Relaxed structures: CaHgI2

Biaxial strain was applied to CaHgI2 in the (11-20) plane. Positive strain is tensile. Indices refer to the conventional cell of the ordered crystal (R-3m). The atoms and the rest of the lattice relaxed, so that the only stress is the imposed one.

CaHgI2 (R-3m), relaxed in PBEsol (our DFT code):
{"group": "R-3m", "cell": {"a": 4.386, "c": 28.833}, "sites": [["Ca", "3a", 0, 0, 0], ["Hg", "3b", 0, 0, 0.5], ["I", "6c", 0, 0, 0.2713]]}

CaHgI2 (R-3m), relaxed in rev-vdW-DF2 (CP2K):
{"group": "R-3m", "cell": {"a": 4.44, "c": 29.781}, "sites": [["Ca", "3a", 0, 0, 0], ["Hg", "3b", 0, 0, 0.5], ["I", "6c", 0, 0, 0.2727]]}

CaHgI2 (R-3m), +1.5% biaxial strain in the (11-20) plane, relaxed in r2SCAN (our DFT code):
{"group": "C2/m", "cell": {"a": 7.864, "b": 4.449, "c": 10.496, "beta": 104.46}, "sites": [["Ca", "2a", 0, 0, 0], ["Hg", "2d", 0, 0.5, 0.5], ["I", "4i", 0.2266, 0.5, 0.175]]}

CaHgI2 (R-3m), +1.5% biaxial strain in the (11-20) plane, relaxed in PBEsol (our DFT code):
{"group": "C2/m", "cell": {"a": 7.711, "b": 4.36, "c": 10.088, "beta": 104.76}, "sites": [["Ca", "2a", 0, 0, 0], ["Hg", "2d", 0, 0.5, 0.5], ["I", "4i", 0.2294, 0.5, 0.1827]]}

CaHgI2 (R-3m), +1.5% biaxial strain in the (11-20) plane, relaxed in rev-vdW-DF2 (CP2K):
{"group": "C2/m", "cell": {"a": 7.805, "b": 4.415, "c": 10.4, "beta": 104.49}, "sites": [["Ca", "2a", 0, 0, 0], ["Hg", "2d", 0, 0.5, 0.5], ["I", "4i", 0.228, 0.5, 0.1789]]}

CaHgI2 (R-3m), +3% biaxial strain in the (11-20) plane, relaxed in r2SCAN (our DFT code):
{"group": "C2/m", "cell": {"a": 7.98, "b": 4.43, "c": 10.651, "beta": 104.46}, "sites": [["Ca", "2a", 0, 0, 0], ["Hg", "2d", 0, 0.5, 0.5], ["I", "4i", 0.2269, 0.5, 0.1716]]}

CaHgI2 (R-3m), +3% biaxial strain in the (11-20) plane, relaxed in PBEsol (our DFT code):
{"group": "C2/m", "cell": {"a": 7.825, "b": 4.338, "c": 10.237, "beta": 104.76}, "sites": [["Ca", "2a", 0, 0, 0], ["Hg", "2d", 0, 0.5, 0.5], ["I", "4i", 0.23, 0.5, 0.1792]]}

CaHgI2 (R-3m), +3% biaxial strain in the (11-20) plane, relaxed in rev-vdW-DF2 (CP2K):
{"group": "C2/m", "cell": {"a": 7.921, "b": 4.393, "c": 10.554, "beta": 104.49}, "sites": [["Ca", "2a", 0, 0, 0], ["Hg", "2d", 0, 0.5, 0.5], ["I", "4i", 0.2283, 0.5, 0.1757]]}

CaHgI2 (R-3m), +4.5% biaxial strain in the (11-20) plane, relaxed in r2SCAN (our DFT code):
{"group": "C2/m", "cell": {"a": 8.096, "b": 4.414, "c": 10.806, "beta": 104.46}, "sites": [["Ca", "2a", 0, 0, 0], ["Hg", "2d", 0, 0.5, 0.5], ["I", "4i", 0.2268, 0.5, 0.1683]]}

CaHgI2 (R-3m), +4.5% biaxial strain in the (11-20) plane, relaxed in PBEsol (our DFT code):
{"group": "C2/m", "cell": {"a": 7.939, "b": 4.324, "c": 10.386, "beta": 104.76}, "sites": [["Ca", "2a", 0, 0, 0], ["Hg", "2d", 0, 0.5, 0.5], ["I", "4i", 0.2301, 0.5, 0.1755]]}

CaHgI2 (R-3m), +4.5% biaxial strain in the (11-20) plane, relaxed in rev-vdW-DF2 (CP2K):
{"group": "C2/m", "cell": {"a": 8.036, "b": 4.377, "c": 10.707, "beta": 104.49}, "sites": [["Ca", "2a", 0, 0, 0], ["Hg", "2d", 0, 0.5, 0.5], ["I", "4i", 0.2284, 0.5, 0.1724]]}

CaHgI2 (R-3m), +4.5% biaxial strain in the (11-20) plane, other dimensions held, relaxed in r2SCAN (our DFT code):
{"group": "C2/m", "cell": {"a": 8.096, "b": 4.473, "c": 10.806, "beta": 104.46}, "sites": [["Ca", "2a", 0, 0, 0], ["Hg", "2d", 0, 0.5, 0.5], ["I", "4i", 0.2254, 0.5, 0.167]]}

CaHgI2 (R-3m), +4.5% biaxial strain in the (11-20) plane, other dimensions held, relaxed in PBEsol (our DFT code):
{"group": "C2/m", "cell": {"a": 7.939, "b": 4.386, "c": 10.386, "beta": 104.76}, "sites": [["Ca", "2a", 0, 0, 0], ["Hg", "2d", 0, 0.5, 0.5], ["I", "4i", 0.2283, 0.5, 0.1741]]}

CaHgI2 (R-3m), +4.5% biaxial strain in the (11-20) plane, other dimensions held, relaxed in rev-vdW-DF2 (CP2K):
{"group": "C2/m", "cell": {"a": 8.036, "b": 4.44, "c": 10.707, "beta": 104.49}, "sites": [["Ca", "2a", 0, 0, 0], ["Hg", "2d", 0, 0.5, 0.5], ["I", "4i", 0.2269, 0.5, 0.1712]]}
